Crystal record: Cu2WS5 (C2/m)

Cu2WS5 was derived from Cu2WO5 (C2/m) by replacing O by S.

How was it computed?
r2SCAN: meta-GGA DFT (VASP), gave the structure
PBEsol: plane-wave DFT (VASP), relaxed for itself

Computing times, on virtual CPUs of a shared Intel Xeon server
Method | k-points | One run
r2SCAN (VASP) | 5×5×4 | not given
r2SCAN (GPAW) | 5×5×4 | 46 min on 8 CPUs
PBEsol (VASP) | 5×5×4 | not given
HSE06 (VASP) | 3×3×2 | not given
PBEsol+DMFT (w2dynamics) | 6×6×6 | not given
One run is the wall time to compute the 16-atom cell from scratch, at fixed geometry with those k-points, plus any analysis of its bands, orbitals and charges, which differs between methods. DMFT's k-points and times are for primitive cells, which can have fewer atoms, and one run covers its bands and all the iterations of its loop.

The formation energy's elemental references include the S8 molecule. The density of states is a broadened average over interpolated bands, and can be 20% or more from the value at the Fermi level itself.

Where are the atoms?
data_Cu2WS5
_symmetry_space_group_name_H-M 'C2/m'
_symmetry_Int_Tables_number 12
_cell_length_a 11.521
_cell_length_b 7.289
_cell_length_c 9.745
_cell_angle_alpha 90
_cell_angle_beta 122.2
_cell_angle_gamma 90
loop_
_atom_site_label
_atom_site_fract_x
_atom_site_fract_y
_atom_site_fract_z
S1 0.1476 0 0.0388
S2 0.2709 0 0.4285
S3 0.669 0 0.1641
S4 0.449 0.2472 0.2612
Cu1 0.25 0.25 0
Cu2 0.0564 0 0.2079
W1 0.5816 0 0.3119

What does the calculation predict?
Method | Formation energy (eV/atom) | Volume per atom (Å³) | Density of states within 0.4 eV of E_F (states/eV per atom)
r2SCAN | −0.266 | 21.64 | 0.44
PBEsol | −0.169 | 20.55 | 0.45

It has no band gap in r2SCAN, and the states at the Fermi level are mainly S p and Cu d. Dynamical mean-field theory (PBEsol+DMFT in w2dynamics; U = 9.4 eV and J = 0.98 eV on Cu d; a static U of 3 eV on S p) describes the paramagnet at 600 K. Such results depend on U and J, and some true Mott insulators stay metals. The paramagnet is a Fermi liquid. It has a mass enhancement of 1.0 and no large unscreened d moment.